Trigonal Cd4PdPtCu6 from first principles

Cd4PdPtCu6 was built from Mg2NiCu3 (R-3m) by replacing Ni by Pd, then making a 1 + 1 superlattice of Pd and Pt (0001) planes ({111} on the underlying cubic axes), then replacing Mg by Cd.

r2SCAN: meta-GGA DFT (VASP), gave the structure
PBEsol: plane-wave DFT (VASP), relaxed for itself
PET-OMat-S: machine-learned potential, relaxed for itself

Computing times, on virtual CPUs of a shared Intel Xeon server
Method | k-points | One run
r2SCAN (VASP) | 7×7×7 | not given
r2SCAN (GPAW) | 7×7×7 | 12 min on 8 CPUs
PBEsol (VASP) | 7×7×7 | not given
PET-OMat-S | n/a | under 1 s on 1 CPU
One run is the wall time to compute the 12-atom cell from scratch, at fixed geometry with those k-points, plus any analysis of its bands, orbitals and charges, which differs between methods.

The density of states is a broadened average over interpolated bands, and can be 20% or more from the value at the Fermi level itself.

data_Cd4PdPtCu6
_symmetry_space_group_name_H-M 'R-3m'
_symmetry_Int_Tables_number 166
_cell_length_a 4.919
_cell_length_b 4.919
_cell_length_c 26.104
_cell_angle_alpha 90
_cell_angle_beta 90
_cell_angle_gamma 120
loop_
_atom_site_label
_atom_site_fract_x
_atom_site_fract_y
_atom_site_fract_z
Cd1 0 0 0.3112
Cd2 0 0 0.1886
Pt1 0 0 0
Pd1 0 0 0.5
Cu1 0.1668 0.3336 0.0832

Formation energy (eV/atom): r2SCAN gives −0.134, PBEsol gives −0.113, PET-OMat-S gives −0.122
Volume per atom (Å³): r2SCAN gives 15.20, PBEsol gives 14.88, PET-OMat-S gives 15.59
Bulk modulus (GPa): PET-OMat-S gives 111
Density of states within 0.4 eV of E_F (states/eV per atom): r2SCAN gives 0.27, PBEsol gives 0.29

It has no band gap in r2SCAN.

At 0 K, PET-OMat-S finds no imaginary vibration in a supercell of 48 atoms.